Relaxed structures from a DFT study of interstitial Mg in GaP (F-43m)

They can include metastable forms and reference structures, such as a clean host or a free molecule. Learned potentials proposed many of the starting structures, and made any amorphous part.

A periodic cell (Ga27MgP27, charge +2), relaxed in r2SCAN:
55
Lattice="-8.178 0 8.178 0 8.178 8.178 -8.178 8.178 0" pbc="T T T"
Ga -0.058 0.054 0.06
Ga -2.665 2.66 0.065
Ga -5.447 5.456 0.12
Ga -2.672 0.054 2.672
Ga -5.447 2.739 2.739
Ga -0.063 2.661 2.667
Ga -2.741 5.444 2.743
Ga -8.169 5.456 2.741
Ga -5.46 8.163 2.745
P -4.094 4.09 4.098
P -6.812 6.805 4.099
P -9.542 9.534 4.116
Ga -2.736 2.738 5.449
Ga -0.119 5.458 5.449
Ga -8.166 8.164 5.449
Ga -5.452 0.122 5.452
Ga -8.17 2.738 5.46
Ga -5.454 5.449 5.456
Ga -10.791 5.453 5.461
Ga -2.743 8.165 5.46
Ga -5.454 10.791 5.453
P -6.812 4.089 6.814
P -9.523 6.834 6.841
P -4.095 6.805 6.814
P -6.832 9.522 6.834
P -12.247 9.56 6.839
P -9.558 12.251 6.833
Ga -5.46 2.737 8.171
Ga -8.168 5.444 8.167
Ga -2.738 5.457 8.17
Ga -10.898 8.188 8.188
Ga -5.448 8.165 8.165
Ga -8.18 10.906 8.181
P -9.542 4.111 9.545
P -6.84 6.836 9.523
P -14.969 9.534 9.545
P -4.115 9.534 9.545
P -9.543 9.553 9.541
P -12.254 12.25 9.527
P -9.541 14.968 9.545
P -12.244 6.835 9.565
P -6.83 12.25 9.562
Ga -5.462 5.455 10.789
Ga -8.189 8.191 10.896
Ga -10.904 10.905 10.904
P -9.562 6.837 12.246
P -6.838 9.56 12.248
P -15.039 12.219 12.225
P -12.231 15.026 12.234
P -12.251 9.522 12.253
P -9.526 12.249 12.256
Mg -13.634 13.629 13.633
P -9.541 9.533 14.972
P -12.222 12.216 15.043
P -15.029 15.028 15.035

A periodic cell (Ga27MgP27), relaxed in r2SCAN:
55
Lattice="-8.178 0 8.178 0 8.178 8.178 -8.178 8.178 0" pbc="T T T"
Ga -0.001 0.006 0.004
Ga -2.731 0.009 2.722
Ga -5.459 2.741 2.721
Ga -8.194 5.48 2.748
P -4.095 4.112 4.085
P -6.822 6.849 4.105
P -9.553 9.554 4.092
Ga -8.206 8.191 5.443
Ga -5.454 0.007 5.451
Ga -8.182 2.725 5.456
Ga -2.732 2.747 5.451
Ga -5.462 5.474 5.454
Ga -10.783 5.528 5.576
Ga -5.597 10.584 5.669
P -6.816 4.094 6.817
P -4.116 6.851 6.815
P -12.262 9.55 6.81
P -9.568 12.331 6.793
P -9.488 6.863 6.862
P -7.05 9.436 7.028
Ga -10.898 2.724 8.18
Ga -5.455 2.727 8.181
Ga -8.177 5.43 8.183
Ga -13.599 5.487 8.168
Ga -2.762 5.483 8.187
Ga -10.905 8.191 8.156
Ga -5.461 8.185 8.192
Ga -8.185 11.061 8.174
P -9.325 9.439 9.321
P -9.539 4.093 9.546
P -6.849 6.84 9.514
P -12.245 6.853 9.544
P -14.989 9.538 9.545
P -4.101 9.549 9.538
P -9.55 15.002 9.542
P -12.243 12.233 9.568
P -6.795 12.33 9.558
Ga -10.725 10.592 10.73
Ga -5.56 5.508 10.805
Ga -10.899 5.473 10.902
Ga -13.613 8.202 10.922
Ga -8.163 8.183 10.904
Ga -16.351 10.905 10.906
P -9.534 6.846 12.25
P -9.567 12.235 12.249
P -6.815 9.548 12.261
P -12.256 9.599 12.276
Mg -12.26 12.134 12.282
P -14.965 12.219 12.309
P -12.262 14.966 12.271
Ga -8.163 5.476 13.607
Ga -10.913 8.19 13.621
P -9.54 9.536 14.995
P -12.273 12.244 14.974
P -14.989 15.005 14.993

A periodic cell (Ga27MgP27, atomic moments summing to 0.8 μB), relaxed in r2SCAN:
55
Lattice="-8.178 0 8.178 0 8.178 8.178 -8.178 8.178 0" pbc="T T T"
Ga -0.002 -0.001 0.002
Ga -2.72 2.721 0.003
P -4.091 4.097 4.088
P -6.815 6.823 4.088
P -9.552 9.549 4.083
Ga -8.188 8.188 5.413
Ga -8.177 2.723 5.457
Ga -2.727 2.729 5.451
Ga -5.458 5.461 5.453
Ga -8.177 13.64 5.464
Ga -10.747 5.51 5.614
Ga -5.594 10.733 5.612
P -6.819 4.099 6.816
P -4.095 6.824 6.817
P -12.271 9.547 6.808
P -9.548 12.278 6.813
P -9.48 6.908 6.871
P -6.928 9.455 6.912
Ga -5.461 2.727 8.178
Ga -8.181 5.439 8.178
Ga -2.716 5.464 8.181
Ga -10.935 8.189 8.17
Ga -5.433 8.181 8.188
Ga -8.183 10.94 8.176
Ga -5.468 13.634 8.175
P -9.443 9.46 9.443
P -9.542 4.098 9.538
P -12.268 6.823 9.539
P -6.857 6.87 9.505
P -14.995 9.549 9.537
P -4.094 9.541 9.546
P -6.81 12.274 9.54
P -9.544 15.002 9.547
P -12.245 12.254 9.556
Ga -5.572 5.522 10.79
Ga -10.754 10.738 10.77
Ga -8.177 2.726 10.897
Ga -10.903 5.461 10.9
Ga -13.636 8.187 10.9
Ga -8.171 8.18 10.933
Ga -5.456 10.904 10.902
Ga -8.176 13.633 10.89
Ga -10.901 16.347 10.901
P -9.543 6.823 12.267
P -6.808 9.542 12.267
P -12.266 9.579 12.272
Mg -12.257 12.223 12.288
P -14.981 12.253 12.291
P -9.551 12.258 12.25
P -12.252 14.958 12.283
Ga -10.899 8.186 13.638
Ga -13.635 16.346 13.634
P -9.537 9.551 14.998
P -12.287 12.252 14.984
P -14.991 15.004 14.992

A periodic cell (Ga27MgP27, charge -2), relaxed in r2SCAN:
55
Lattice="-8.178 0 8.178 0 8.178 8.178 -8.178 8.178 0" pbc="T T T"
Ga 0 0.004 0.003
Ga -2.729 2.726 0.003
P -4.098 4.122 4.082
P -6.825 6.858 4.08
P -9.57 9.559 4.074
Ga -2.729 2.74 5.449
Ga -5.476 5.485 5.447
Ga -8.207 8.201 5.411
Ga -10.678 5.419 5.688
Ga -5.636 10.593 5.684
P -6.82 4.115 6.805
P -4.111 6.85 6.816
P -12.275 9.556 6.795
P -9.568 12.336 6.795
P -9.478 6.937 6.871
P -7.059 9.4 7.024
Ga -5.46 2.743 8.178
Ga -8.18 5.464 8.176
Ga -2.751 5.472 8.204
Ga -10.922 8.205 8.156
Ga -5.459 8.185 8.201
Ga -8.186 11.04 8.167
P -9.331 9.419 9.329
P -9.547 4.113 9.535
P -12.264 6.85 9.527
P -6.835 6.858 9.525
P -14.994 9.567 9.54
P -6.801 12.331 9.544
P -9.555 15.018 9.55
P -4.104 9.542 9.552
P -12.226 12.227 9.578
Ga -10.696 10.611 10.726
Ga -5.577 5.466 10.791
Ga -8.173 2.747 10.905
Ga -10.9 5.481 10.887
Ga -13.615 8.213 10.912
Ga -8.149 8.186 10.911
Ga -5.466 10.912 10.89
Ga -8.203 13.632 10.91
Ga -10.926 16.32 10.916
P -9.569 12.23 12.228
P -9.54 6.852 12.251
P -6.796 9.549 12.259
P -12.257 9.618 12.276
P -14.955 12.229 12.319
Mg -12.236 12.175 12.318
P -12.234 14.909 12.306
Ga -8.155 5.473 13.609
Ga -10.912 8.201 13.624
Ga -8.18 10.906 13.625
Ga -13.621 16.323 13.612
P -9.541 9.561 14.998
P -12.31 12.22 14.97
P -14.984 15.019 14.984
Ga -13.624 13.634 16.327

A periodic cell (Ga27MgP27, charge -1, atomic moments summing to 0.3 μB), relaxed in r2SCAN:
55
Lattice="-8.178 0 8.178 0 8.178 8.178 -8.178 8.178 0" pbc="T T T"
Ga -2.721 2.724 0.002
Ga -8.177 8.181 0.005
Ga -8.197 5.473 2.746
P -4.097 4.118 4.084
P -6.822 6.856 4.099
P -9.562 9.556 4.086
Ga -2.73 2.745 5.45
Ga -8.209 8.196 5.436
Ga -8.18 2.728 5.453
Ga -5.468 5.48 5.454
Ga -10.756 5.487 5.603
Ga -5.612 10.581 5.679
P -6.816 4.104 6.813
P -4.113 6.851 6.82
P -12.268 9.553 6.801
P -9.567 12.335 6.793
P -9.492 6.884 6.858
P -7.059 9.422 7.033
Ga -5.457 2.731 8.181
Ga -8.179 5.445 8.18
Ga -13.608 5.474 8.158
Ga -2.755 5.476 8.198
Ga -10.909 8.196 8.151
Ga -5.461 8.188 8.198
Ga -8.181 11.062 8.175
P -9.323 9.431 9.317
P -9.542 4.103 9.543
P -6.844 6.848 9.519
P -12.251 6.853 9.534
P -4.101 9.548 9.545
P -14.99 9.55 9.543
P -9.554 15.012 9.549
P -12.236 12.227 9.574
P -6.794 12.341 9.556
Ga -10.709 10.593 10.729
Ga -5.571 5.484 10.798
Ga -8.172 2.732 10.905
Ga -10.898 5.478 10.896
Ga -13.614 8.204 10.918
Ga -8.157 8.188 10.905
Ga -5.464 10.918 10.894
Ga -10.916 16.346 10.908
P -9.569 12.235 12.242
P -9.534 6.85 12.25
P -12.257 9.603 12.277
P -6.807 9.551 12.26
Mg -12.255 12.136 12.29
P -14.96 12.219 12.313
P -12.257 14.939 12.279
Ga -8.156 5.476 13.607
Ga -10.912 8.194 13.625
Ga -13.628 16.346 13.622
P -9.538 9.547 14.997
P -12.285 12.234 14.97
P -14.985 15.015 14.988

A periodic cell (Ga27MgP27, charge +1, atomic moments summing to 0.4 μB), relaxed in r2SCAN:
55
Lattice="-8.178 0 8.178 0 8.178 8.178 -8.178 8.178 0" pbc="T T T"
Ga -2.715 2.713 0.003
Ga -8.178 8.176 0.005
Ga -2.717 0.009 2.715
Ga -5.453 2.731 2.729
Ga -0.002 2.716 2.719
Ga -8.174 5.466 2.722
Ga -5.455 8.181 2.725
P -4.09 4.095 4.089
P -6.817 6.825 4.1
P -9.546 9.545 4.093
Ga -8.189 8.184 5.431
Ga -5.462 0.005 5.462
Ga -8.178 2.716 5.463
Ga -2.73 2.733 5.451
Ga -5.452 5.459 5.452
Ga -2.722 8.18 5.458
Ga -10.789 5.553 5.571
Ga -5.574 10.724 5.6
P -6.812 4.088 6.814
P -4.099 6.826 6.816
P -12.265 9.543 6.814
P -9.551 12.281 6.806
P -9.485 6.864 6.872
P -6.929 9.479 6.922
Ga -5.46 2.716 8.178
Ga -8.178 5.41 8.181
Ga -13.633 5.469 8.184
Ga -2.724 5.467 8.174
Ga -10.924 8.186 8.173
Ga -5.435 8.183 8.183
Ga -8.183 10.966 8.177
P -9.434 9.479 9.436
P -9.543 4.088 9.546
P -12.256 6.825 9.544
P -6.866 6.857 9.495
P -14.993 9.537 9.542
P -4.095 9.544 9.542
P -6.807 12.277 9.549
P -9.542 14.993 9.543
P -12.255 12.256 9.55
Ga -5.562 5.548 10.796
Ga -10.772 10.725 10.774
Ga -10.904 5.459 10.907
Ga -8.174 8.181 10.928
P -9.539 6.824 12.263
P -6.815 9.542 12.268
P -12.264 9.569 12.272
P -14.984 12.25 12.285
Mg -12.266 12.214 12.273
P -9.55 12.257 12.26
P -12.262 14.986 12.27
Ga -8.18 5.465 13.636
P -9.536 9.534 14.998
P -12.27 12.258 14.989
P -14.994 14.996 14.997

A periodic cell (Ga27MgP27), relaxed in r2SCAN:
55
Lattice="-8.178 0 8.178 0 8.178 8.178 -8.178 8.178 0" pbc="T T T"
Mg -8.018 8.395 2.445
P -4.12 4.103 4.013
P -6.834 6.794 4.019
P -9.648 9.504 4.034
Ga -2.798 2.756 5.418
Ga -5.443 5.444 5.428
Ga -8.211 8.171 5.456
P -6.833 4.086 6.742
P -12.301 9.501 6.703
P -9.572 6.783 6.761
P -4.093 6.809 6.779
P -6.835 9.528 6.78
P -9.576 12.264 6.762
Ga -5.459 2.699 8.056
Ga -8.19 5.438 8.125
Ga -2.808 5.367 8.145
Ga -5.481 8.147 8.136
Ga -10.929 8.182 8.102
Ga -8.221 10.895 8.122
Ga -16.115 8.245 8.161
P -9.644 14.941 9.423
P -9.591 4.117 9.495
P -12.296 6.834 9.478
P -6.832 6.774 9.5
P -9.57 9.52 9.483
P -4.13 9.543 9.476
P -12.297 12.206 9.491
P -6.84 12.275 9.455
P -14.446 10.204 10.104
Ga -5.494 5.358 10.847
Ga -2.852 8.088 10.801
Ga -8.201 8.156 10.842
Ga -5.495 10.912 10.835
Ga -8.263 13.578 10.81
Ga -10.931 5.498 10.855
Ga -13.471 8.216 10.936
Ga -10.927 10.879 10.867
Ga -8.263 2.918 10.975
P -9.547 6.812 12.236
P -6.834 9.528 12.19
P -9.562 12.24 12.218
P -12.308 14.921 12.189
P -15.016 12.303 12.331
P -12.161 9.523 12.354
Ga -5.468 8.131 13.507
Ga -8.2 5.478 13.631
Ga -13.631 10.88 13.599
Ga -8.196 10.886 13.568
Ga -10.932 13.597 13.57
Ga -10.818 8.174 13.677
P -14.975 14.991 14.889
P -9.463 9.531 14.999
P -12.267 12.239 14.965
Ga -10.888 10.868 16.303
Ga -13.645 13.645 16.275

A periodic cell (Ga27MgP27, charge -1, atomic moments summing to 0.4 μB), relaxed in r2SCAN:
55
Lattice="-8.178 0 8.178 0 8.178 8.178 -8.178 8.178 0" pbc="T T T"
Ga -5.336 2.683 2.694
Ga -8.084 5.446 2.721
P -3.939 4.007 4.001
P -6.694 6.787 4.082
P -9.51 9.493 4.051
Ga -5.21 5.344 5.332
Ga -10.853 5.436 5.427
Ga -13.585 8.175 5.434
Ga -8.164 8.152 5.375
Ga -8.076 2.743 5.471
Ga -10.808 10.874 5.451
P -3.928 6.742 6.741
P -6.798 9.544 6.719
P -6.711 4.171 6.793
P -9.499 6.795 6.82
P -12.212 9.544 6.787
P -9.455 12.226 6.822
Mg -6.272 7.086 7.199
Ga -13.578 10.913 8.146
Ga -10.822 13.6 8.147
Ga -8.249 5.289 8.196
Ga -13.567 5.436 8.154
Ga -16.298 8.162 8.158
Ga -10.876 8.165 8.164
Ga -8.12 10.877 8.206
Ga -6.301 9.06 9.119
P -12.208 6.791 9.523
P -14.934 9.537 9.519
P -9.536 9.527 9.544
P -3.997 9.475 9.468
P -12.206 12.263 9.518
P -6.726 12.27 9.54
P -9.464 14.96 9.53
P -9.574 3.994 9.557
P -6.908 6.668 9.594
Ga -10.837 5.441 10.884
Ga -13.562 8.167 10.878
Ga -8.177 8.182 10.937
Ga -16.311 10.865 10.893
Ga -10.864 10.907 10.896
Ga -13.586 13.591 10.887
Ga -10.87 16.316 10.853
P -12.197 9.527 12.246
P -12.228 14.973 12.238
P -9.495 6.785 12.273
P -6.755 9.548 12.266
P -14.949 12.234 12.251
P -9.465 12.258 12.256
Ga -10.828 8.162 13.609
Ga -13.57 10.873 13.583
Ga -16.302 13.599 13.622
P -9.458 9.541 14.969
P -12.212 12.24 14.959
P -14.933 14.972 14.97
Ga -10.873 10.843 16.309

A periodic cell (Ga27MgP27, charge -1, atomic moments summing to 0.4 μB), relaxed in r2SCAN:
55
Lattice="-8.178 0 8.178 0 8.178 8.178 -8.178 8.178 0" pbc="T T T"
Ga -8.195 5.513 2.682
Ga -4.623 7.256 3.623
P -4.145 4.115 4.067
P -6.91 6.834 4.092
P -9.6 9.589 4.055
Ga -2.778 2.761 5.432
Ga -5.549 5.458 5.45
Ga -8.201 8.242 5.386
Ga -2.734 8.161 5.442
P -9.54 6.85 6.698
P -6.945 4.14 6.758
P -4.145 6.827 6.802
P -12.339 9.583 6.799
P -6.842 9.587 6.772
P -9.578 12.301 6.791
Ga -10.855 8.164 8.025
Ga -5.667 2.806 8.093
Ga -8.253 5.498 8.149
Ga -5.494 8.211 8.141
Ga -8.186 10.94 8.139
Ga -2.787 5.466 8.157
P -12.174 6.786 9.415
P -9.56 4.099 9.495
P -6.862 6.847 9.494
P -15.071 9.571 9.528
P -9.586 9.585 9.484
P -4.129 9.582 9.496
P -12.351 12.276 9.499
P -6.839 12.324 9.509
P -9.591 15.024 9.497
Mg -12.69 9.229 9.873
Ga -8.215 2.754 10.859
Ga -10.889 5.44 10.883
Ga -5.511 5.473 10.867
Ga -8.213 8.204 10.851
Ga -2.766 8.215 10.858
Ga -5.488 10.937 10.865
Ga -10.862 11.012 10.886
P -9.534 6.831 12.234
P -6.866 9.579 12.224
P -15.031 12.281 12.239
P -9.555 12.337 12.225
P -12.321 15.03 12.218
P -12.213 9.667 12.311
Ga -8.194 5.468 13.607
Ga -5.509 8.207 13.598
Ga -13.663 10.946 13.617
Ga -8.254 10.912 13.584
Ga -10.962 13.666 13.578
P -9.577 9.559 14.961
P -12.293 12.309 14.956
P -15.033 15.028 14.974
Ga -8.209 8.225 16.332
Ga -10.932 10.934 16.306
Ga -13.65 13.666 16.311

A periodic cell (Ga27MgP27), relaxed in r2SCAN:
55
Lattice="-8.178 0 8.178 0 8.178 8.178 -8.178 8.178 0" pbc="T T T"
Ga -5.35 2.695 2.695
Ga -8.101 5.44 2.718
P -3.963 4.011 4.02
P -9.538 9.524 4.023
P -6.719 6.784 4.099
Ga -5.221 5.368 5.346
Ga -8.197 8.202 5.346
Ga -8.098 2.725 5.443
Ga -13.587 8.164 5.435
Ga -10.82 10.879 5.462
P -6.812 9.553 6.71
P -6.708 4.106 6.795
P -3.932 6.741 6.753
P -9.485 6.795 6.801
P -12.205 9.519 6.793
P -9.459 12.23 6.823
Mg -6.275 7.111 7.191
Ga -13.567 5.436 8.149
Ga -8.221 5.324 8.198
Ga -16.291 8.156 8.16
Ga -10.862 8.167 8.182
Ga -13.547 10.894 8.175
Ga -8.134 10.885 8.213
Ga -10.822 13.596 8.158
Ga -6.298 9.076 9.117
P -9.537 3.999 9.52
P -12.208 6.781 9.526
P -14.923 9.52 9.524
P -3.994 9.491 9.459
P -12.199 12.263 9.534
P -6.729 12.278 9.535
P -9.464 14.963 9.527
P -6.889 6.686 9.603
P -9.532 9.526 9.555
Ga -2.702 8.139 10.842
Ga -10.829 5.437 10.877
Ga -13.552 8.167 10.893
Ga -8.183 8.178 10.942
Ga -16.294 10.875 10.88
Ga -10.87 10.894 10.902
Ga -13.582 13.585 10.897
P -12.229 14.977 12.237
P -9.495 6.772 12.277
P -12.195 9.52 12.26
P -6.751 9.535 12.265
P -14.949 12.231 12.256
P -9.473 12.25 12.251
Ga -10.828 8.15 13.61
Ga -13.564 10.877 13.585
Ga -16.3 13.596 13.627
Ga -10.855 13.612 13.588
P -9.452 9.524 14.964
P -12.208 12.242 14.957
P -14.934 14.966 14.972
Ga -10.858 10.846 16.29

A periodic cell (Ga27MgP27, atomic moments summing to 0.9 μB), relaxed in r2SCAN:
55
Lattice="-8.178 0 8.178 0 8.178 8.178 -8.178 8.178 0" pbc="T T T"
Ga -5.371 2.718 2.718
Ga -8.094 5.438 2.726
P -3.919 4.011 3.997
P -6.696 6.777 4.097
P -9.501 9.515 4.057
Ga -5.166 5.321 5.348
Ga -8.091 2.735 5.449
Ga -13.582 8.176 5.44
Ga -8.196 8.16 5.362
Ga -10.817 10.875 5.463
P -6.722 4.147 6.791
P -9.502 6.786 6.813
P -4.011 6.803 6.802
P -12.213 9.541 6.795
P -6.822 9.566 6.769
P -9.489 12.269 6.805
Mg -6.473 6.927 7.006
Ga -8.268 5.262 8.202
Ga -13.57 5.441 8.165
Ga -16.298 8.17 8.169
Ga -10.869 8.165 8.164
Ga -13.581 10.905 8.16
Ga -8.164 10.922 8.19
Ga -10.857 13.628 8.153
Ga -5.968 8.828 8.876
P -12.208 6.797 9.529
P -14.936 9.533 9.533
P -9.514 9.531 9.533
P -12.212 12.261 9.523
P -6.742 12.256 9.535
P -9.465 14.965 9.535
P -9.574 4.002 9.587
P -6.876 6.719 9.575
P -3.939 9.566 9.575
Ga -10.833 5.463 10.89
Ga -13.561 8.165 10.89
Ga -8.172 8.187 10.925
Ga -16.295 10.873 10.896
Ga -10.858 10.905 10.893
Ga -13.576 13.597 10.896
Ga -10.841 16.293 10.888
P -6.748 9.541 12.25
P -12.223 14.978 12.25
P -9.498 6.806 12.279
P -12.201 9.528 12.254
P -14.949 12.24 12.26
P -9.474 12.254 12.256
Ga -10.858 8.159 13.631
Ga -13.562 10.883 13.604
Ga -16.301 13.622 13.62
Ga -10.862 13.602 13.606
P -9.46 9.536 14.97
P -12.214 12.243 14.979
P -14.933 14.981 14.982
Ga -10.848 10.867 16.297

A periodic cell (Ga27MgP27, charge -2), relaxed in r2SCAN:
55
Lattice="-8.178 0 8.178 0 8.178 8.178 -8.178 8.178 0" pbc="T T T"
Ga -5.295 2.659 2.674
Ga -8.048 5.428 2.726
Ga -8.155 10.86 2.732
P -3.854 3.98 3.937
P -6.644 6.756 4.089
P -9.489 9.453 4.051
Ga -5.097 5.266 5.324
Ga -10.864 5.444 5.426
Ga -8.152 8.107 5.372
Ga -13.584 8.193 5.428
Ga -10.779 10.855 5.436
Ga -8.03 2.797 5.503
P -3.925 6.772 6.748
P -6.784 9.5 6.718
P -6.689 4.279 6.792
P -9.519 6.798 6.822
P -12.222 9.579 6.778
P -9.445 12.22 6.821
Mg -6.328 6.959 7.163
Ga -5.415 2.785 8.112
Ga -10.875 8.198 8.143
Ga -10.818 13.607 8.135
Ga -8.377 5.145 8.188
Ga -13.559 5.453 8.153
Ga -16.294 8.192 8.17
Ga -2.725 10.835 8.156
Ga -8.097 10.851 8.199
Ga -6.308 8.987 9.112
P -12.216 6.835 9.519
P -4.013 9.413 9.459
P -9.543 9.543 9.547
P -14.933 9.582 9.516
P -12.209 12.281 9.516
P -6.701 12.253 9.526
P -9.436 14.947 9.53
P -6.992 6.61 9.568
P -9.683 3.959 9.664
Ga -5.446 5.422 10.867
Ga -10.845 5.516 10.901
Ga -13.578 8.197 10.887
Ga -8.161 8.197 10.923
Ga -10.863 10.934 10.902
Ga -10.857 16.289 10.855
P -12.249 14.969 12.227
P -9.488 6.83 12.291
P -12.195 9.549 12.251
P -6.744 9.576 12.258
P -14.968 12.242 12.256
P -9.454 12.272 12.266
Ga -10.82 8.204 13.64
Ga -13.591 10.873 13.585
Ga -16.308 13.617 13.629
P -9.44 9.598 14.989
P -12.22 12.239 14.963
P -14.935 14.997 14.977

A periodic cell (Ga64MgP64, charge +2), relaxed in r2SCAN:
129
Lattice="-10.904 0 10.904 0 10.904 10.904 -10.904 10.904 0" pbc="T T T"
Ga -2.725 2.723 0.005
Ga -0.067 0.067 0.067
Ga -5.382 5.382 0.07
Ga -8.176 8.179 0.125
Ga -2.726 0.003 2.726
Ga -5.446 2.722 2.727
Ga -0.005 2.723 2.725
Ga -8.173 5.447 2.743
Ga -2.726 5.444 2.726
Ga -10.908 8.181 2.744
Ga -5.448 8.172 2.745
Ga -8.182 10.907 2.745
P -4.088 4.085 4.088
P -6.814 6.813 4.094
P -9.54 9.538 4.095
P -12.267 12.265 4.089
Ga -5.385 0.067 5.384
Ga -8.175 2.744 5.448
Ga -2.727 2.723 5.447
Ga -0.069 5.383 5.382
Ga -13.613 8.181 5.448
Ga -2.745 8.172 5.447
Ga -8.183 13.611 5.448
Ga -5.451 5.449 5.451
Ga -10.903 5.453 5.453
Ga -8.177 8.177 5.458
Ga -10.905 10.903 5.451
Ga -5.453 10.903 5.453
P -6.815 4.092 6.815
P -9.542 6.813 6.814
P -4.093 6.813 6.815
P -12.261 9.538 6.816
P -6.813 9.541 6.814
P -14.986 12.273 6.827
P -9.541 12.26 6.815
P -12.276 14.982 6.824
Ga -8.178 0.127 8.177
Ga -10.908 2.744 8.181
Ga -5.448 2.744 8.175
Ga -13.613 5.447 8.183
Ga -2.743 5.447 8.173
Ga -8.178 5.457 8.178
Ga -16.232 8.178 8.18
Ga -10.898 8.177 8.179
Ga -5.458 8.177 8.177
Ga -0.126 8.179 8.175
Ga -13.612 10.907 8.174
Ga -8.178 10.897 8.178
Ga -2.745 10.907 8.181
Ga -10.908 13.612 8.173
Ga -5.448 13.612 8.183
Ga -8.178 16.233 8.178
P -9.54 4.092 9.541
P -12.262 6.813 9.541
P -6.814 6.813 9.542
P -9.543 9.541 9.543
P -4.094 9.539 9.54
P -12.268 12.268 9.545
P -6.815 12.26 9.541
P -14.991 14.991 9.545
P -14.968 9.557 9.56
P -17.7 12.289 9.56
P -9.556 14.967 9.557
P -12.29 17.701 9.556
Ga -8.181 2.743 10.908
Ga -10.905 5.449 10.905
Ga -5.454 5.453 10.902
Ga -13.612 8.172 10.908
Ga -8.179 8.177 10.898
Ga -2.743 8.181 10.908
Ga -16.349 10.909 10.911
Ga -10.903 10.903 10.903
Ga -5.451 10.903 10.905
Ga -13.629 13.631 10.906
Ga -8.172 13.612 10.908
Ga -10.907 16.351 10.907
P -12.268 4.086 12.268
P -14.983 6.824 12.277
P -9.541 6.813 12.262
P -12.269 9.544 12.268
P -6.816 9.539 12.261
P -17.7 9.557 12.292
P -20.432 12.273 12.275
P -14.992 12.268 12.268
P -9.545 12.268 12.267
P -4.088 12.265 12.268
P -17.715 14.991 12.269
P -12.266 14.994 12.266
P -6.824 14.982 12.277
P -14.992 17.713 12.268
P -9.556 17.701 12.291
P -12.274 20.433 12.275
Ga -8.183 5.447 13.613
Ga -10.909 8.172 13.611
Ga -5.448 8.181 13.612
Ga -13.63 10.906 13.63
Ga -8.175 10.907 13.611
Ga -16.354 13.631 13.631
Ga -10.906 13.631 13.628
Ga -13.63 16.354 13.63
P -12.276 6.825 14.983
P -14.992 9.544 14.991
P -9.561 9.558 14.967
P -17.715 12.268 14.992
P -12.269 12.269 14.991
P -6.828 12.273 14.985
P -20.436 14.982 14.984
P -14.994 14.994 14.994
P -9.545 14.991 14.991
P -17.703 17.701 14.969
P -12.268 17.713 14.992
P -14.985 20.433 14.985
Ga -8.181 8.179 16.23
Ga -10.912 10.91 16.348
Ga -13.632 13.632 16.353
Ga -16.353 16.351 16.352
P -12.292 9.558 17.699
P -14.992 12.268 17.715
P -9.561 12.289 17.699
P -17.703 14.967 17.703
P -12.269 14.991 17.715
P -20.488 17.674 17.675
P -14.97 17.701 17.703
P -17.679 20.483 17.679
Mg -19.083 19.081 19.082
P -12.274 12.273 20.432
P -14.983 14.982 20.436
P -17.675 17.673 20.489
P -20.484 20.483 20.485
